Computed properties of Mg4H3F5 (Imm2)

Mg4H3F5 was modelled from MgF2 (P42/mnm) by replacing 37.5% of the F by H in an ordered pattern.

Structure relaxed by PBEsol in the program VASP. Relaxed separately: PBE (GPAW).

Computing times, on virtual CPUs of a shared server
Method | k-points | One run
PBEsol (VASP) | 6×6×6 | not given
PBE (GPAW) | 6×6×6 | 2.2 min on 4 CPUs
One run is the wall time to compute the 12-atom cell from scratch, at fixed geometry with those k-points, plus any analysis of its bands, orbitals and charges, which differs between methods.

The thermal expansion is from quasi-harmonic theory to first order, for the perfect crystal. Against 85 measured crystals, PBEsol's mean coefficient was typically 8% off in insulators and 12% in metals, mostly too low, and one time in ten a quarter off or more. The phonons were computed in supercells, with k-meshes of their own.

The crystal is orthorhombic (Imm2). Its primitive cell in extended XYZ format, in Å:
12
Lattice="4.5844 0.0572 3.0414 0.0572 4.5844 3.0414 -0.0572 -4.5844 3.0414" pbc="T T T"
F 3.176 -1.346 3.04
F 3.176 -1.346 6.084
F 3.696 0.946 4.562
F 1.346 -3.176 3.04
F 1.404 1.408 3.043
H 3.705 0.937 7.603
H 0.891 -0.891 4.562
H 0.883 -0.883 1.521
Mg 2.269 -2.269 4.562
Mg 2.298 2.344 4.562
Mg 0.011 -0.011 6.07
Mg 0.011 -0.011 3.054

Method | Band gap (eV) | Formation energy (eV/atom) | Volume per atom (Å³) | Mean linear thermal expansion coefficient at 300 K (10⁻⁶/K)
PBEsol | 4.97 | −2.290 | 10.65 | 9.45
PBE | 5.13 | −2.247 | 10.97 | n/a

In PBEsol the gap is direct in this ordered cell; the valence edge is mainly H s and F p.

At 0 K, PBEsol finds no imaginary vibration at the zone centre. Its PBEsol energy of mixing from MgF2 and MgH2 in the P42/mnm structure is +20 meV/atom.